Relaxed structures: Mo2Se3Te

The Se and Te atoms of Mo2Se3Te were arranged in different patterns on the sites that they share. All patterns used one cell of 12 atoms with 8 of these sites, and the atoms and the lattice relaxed.

Mo2Se3Te (P3m1), P3m1 order with 6% unlike pairs, relaxed in PBE+D3(BJ) (GPAW):
{"group": "P3m1", "cell": {"a": 3.327, "c": 12.939}, "sites": [["Mo", "1a", 0, 0, 0.7462], ["Mo", "1c", "2/3", "1/3", 0.2605], ["Se", "1a", 0, 0, 0.3872], ["Se", "1c", "2/3", "1/3", 0.618], ["Se", "1c", "2/3", "1/3", 0.874], ["Te", "1a", 0, 0, 0.1141]]}

Mo2Se3Te (P-3m1), relaxed in PBE+D3(BJ) (GPAW):
{"group": "P-3m1", "cell": {"a": 3.327, "c": 25.892}, "sites": [["Mo", "2d", "1/3", "2/3", 0.3781], ["Mo", "2d", "1/3", "2/3", 0.879], ["Se", "2d", "1/3", "2/3", 0.0576], ["Se", "2d", "1/3", "2/3", 0.558], ["Se", "2d", "1/3", "2/3", 0.6859], ["Te", "2d", "1/3", "2/3", 0.1941]]}

Mo2Se3Te (P3m1), P3m1 order with 24% unlike pairs, relaxed in PBE+D3(BJ) (GPAW):
{"group": "P3m1", "cell": {"a": 3.327, "c": 12.939}, "sites": [["Mo", "1a", 0, 0, 0.2428], ["Mo", "1b", "1/3", "2/3", 0.7571], ["Se", "1a", 0, 0, 0.8838], ["Se", "1b", "1/3", "2/3", 0.1146], ["Se", "1b", "1/3", "2/3", 0.3707], ["Te", "1a", 0, 0, 0.6107]]}
